Relaxed structures: K2Na2SSe

In K2Na2SSe, every Na atom was replaced by Rb or Cs. Each began in the structure of K2Na2SSe, and the atoms and the lattice relaxed within its symmetry.

K2Na2SSe (P4mm), relaxed in HSE06 (VASP):
{"group": "P4mm", "cell": {"a": 4.661, "c": 7.585}, "sites": [["K", "1a", 0, 0, 0.9989], ["K", "1b", 0.5, 0.5, 0.2907], ["Na", "2c", 0, 0.5, 0.657], ["S", "1b", 0.5, 0.5, 0.8667], ["Se", "1a", 0, 0, 0.4297]]}

K2Na2SSe (P4mm), relaxed in PBEsol (VASP):
{"group": "P4mm", "cell": {"a": 4.616, "c": 7.562}, "sites": [["K", "1a", 0, 0, 0.9997], ["K", "1b", 0.5, 0.5, 0.2898], ["Na", "2c", 0, 0.5, 0.6571], ["S", "1b", 0.5, 0.5, 0.8693], ["Se", "1a", 0, 0, 0.4272]]}

K2Na2SSe (P4mm), relaxed in LDA (GPAW):
{"group": "P4mm", "cell": {"a": 4.516, "c": 7.425}, "sites": [["K", "1a", 0, 0, 0.9989], ["K", "1b", 0.5, 0.5, 0.29], ["Na", "2c", 0, 0.5, 0.6572], ["S", "1b", 0.5, 0.5, 0.8711], ["Se", "1a", 0, 0, 0.4257]]}

K2Na2SSe (P4mm), relaxed in MS2 (VASP):
{"group": "P4mm", "cell": {"a": 4.641, "c": 7.558}, "sites": [["K", "1a", 0, 0, 0.9979], ["K", "1b", 0.5, 0.5, 0.2917], ["Na", "2c", 0, 0.5, 0.6569], ["S", "1b", 0.5, 0.5, 0.8658], ["Se", "1a", 0, 0, 0.4309]]}

K2Na2SSe (P4mm), relaxed in vdW-DF-cx (SIESTA):
{"group": "P4mm", "cell": {"a": 4.666, "c": 7.619}, "sites": [["K", "1a", 0, 0, 0.9997], ["K", "1b", 0.5, 0.5, 0.2899], ["Na", "2c", 0, 0.5, 0.6567], ["S", "1b", 0.5, 0.5, 0.8701], ["Se", "1a", 0, 0, 0.427]]}

K2Rb2SSe (P4mm), unstable to distortion according to a learned potential, relaxed in PBEsol (VASP):
{"group": "P4mm", "cell": {"a": 5.012, "c": 8.397}, "sites": [["K", "1a", 0, 0, 0.0244], ["K", "1b", 0.5, 0.5, 0.2652], ["Rb", "2c", 0, 0.5, 0.6572], ["S", "1b", 0.5, 0.5, 0.8995], ["Se", "1a", 0, 0, 0.3966]]}

K2Rb2SSe (P4mm), unstable to distortion according to a learned potential, relaxed in r2SCAN (VASP):
{"group": "P4mm", "cell": {"a": 5.053, "c": 8.5}, "sites": [["K", "1a", 0, 0, 0.024], ["K", "1b", 0.5, 0.5, 0.2656], ["Rb", "2c", 0, 0.5, 0.6572], ["S", "1b", 0.5, 0.5, 0.9005], ["Se", "1a", 0, 0, 0.3957]]}

K2Rb2SSe (P4mm), unstable to distortion according to a learned potential, relaxed in LDA (GPAW):
{"group": "P4mm", "cell": {"a": 4.85, "c": 8.291}, "sites": [["K", "1a", 0, 0, 0.0217], ["K", "1b", 0.5, 0.5, 0.2677], ["Rb", "2c", 0, 0.5, 0.6572], ["S", "1b", 0.5, 0.5, 0.9033], ["Se", "1a", 0, 0, 0.393]]}

K2Rb2SSe (P4mm), unstable to distortion according to a learned potential, relaxed in MS2 (VASP):
{"group": "P4mm", "cell": {"a": 5.061, "c": 8.485}, "sites": [["K", "1a", 0, 0, 0.0246], ["K", "1b", 0.5, 0.5, 0.2651], ["Rb", "2c", 0, 0.5, 0.6572], ["S", "1b", 0.5, 0.5, 0.8996], ["Se", "1a", 0, 0, 0.3965]]}

K2Cs2SSe (P4mm), unstable to distortion according to a learned potential, relaxed in PBEsol (VASP):
{"group": "P4mm", "cell": {"a": 5.162, "c": 8.602}, "sites": [["Cs", "2c", 0, 0.5, 0.6574], ["K", "1a", 0, 0, 0.0289], ["K", "1b", 0.5, 0.5, 0.2604], ["S", "1b", 0.5, 0.5, 0.9069], ["Se", "1a", 0, 0, 0.3891]]}

K2Cs2SSe (P4mm), unstable to distortion according to a learned potential, relaxed in r2SCAN (VASP):
{"group": "P4mm", "cell": {"a": 5.244, "c": 8.72}, "sites": [["Cs", "2c", 0, 0.5, 0.6574], ["K", "1a", 0, 0, 0.0293], ["K", "1b", 0.5, 0.5, 0.2599], ["S", "1b", 0.5, 0.5, 0.9084], ["Se", "1a", 0, 0, 0.3877]]}

K2Cs2SSe (P4mm), unstable to distortion according to a learned potential, relaxed in LDA (GPAW):
{"group": "P4mm", "cell": {"a": 5.002, "c": 8.486}, "sites": [["Cs", "2c", 0, 0.5, 0.6574], ["K", "1a", 0, 0, 0.0251], ["K", "1b", 0.5, 0.5, 0.264], ["S", "1b", 0.5, 0.5, 0.9113], ["Se", "1a", 0, 0, 0.3849]]}

K2Cs2SSe (P4mm), unstable to distortion according to a learned potential, relaxed in MS2 (VASP):
{"group": "P4mm", "cell": {"a": 5.23, "c": 8.691}, "sites": [["Cs", "2c", 0, 0.5, 0.6575], ["K", "1a", 0, 0, 0.0291], ["K", "1b", 0.5, 0.5, 0.26], ["S", "1b", 0.5, 0.5, 0.9069], ["Se", "1a", 0, 0, 0.389]]}

K2Cs2SSe (P4mm), unstable to distortion according to a learned potential, relaxed in vdW-DF-cx (SIESTA):
{"group": "P4mm", "cell": {"a": 5.134, "c": 8.683}, "sites": [["Cs", "2c", 0, 0.5, 0.6573], ["K", "1a", 0, 0, 0.026], ["K", "1b", 0.5, 0.5, 0.2638], ["S", "1b", 0.5, 0.5, 0.908], ["Se", "1a", 0, 0, 0.3878]]}
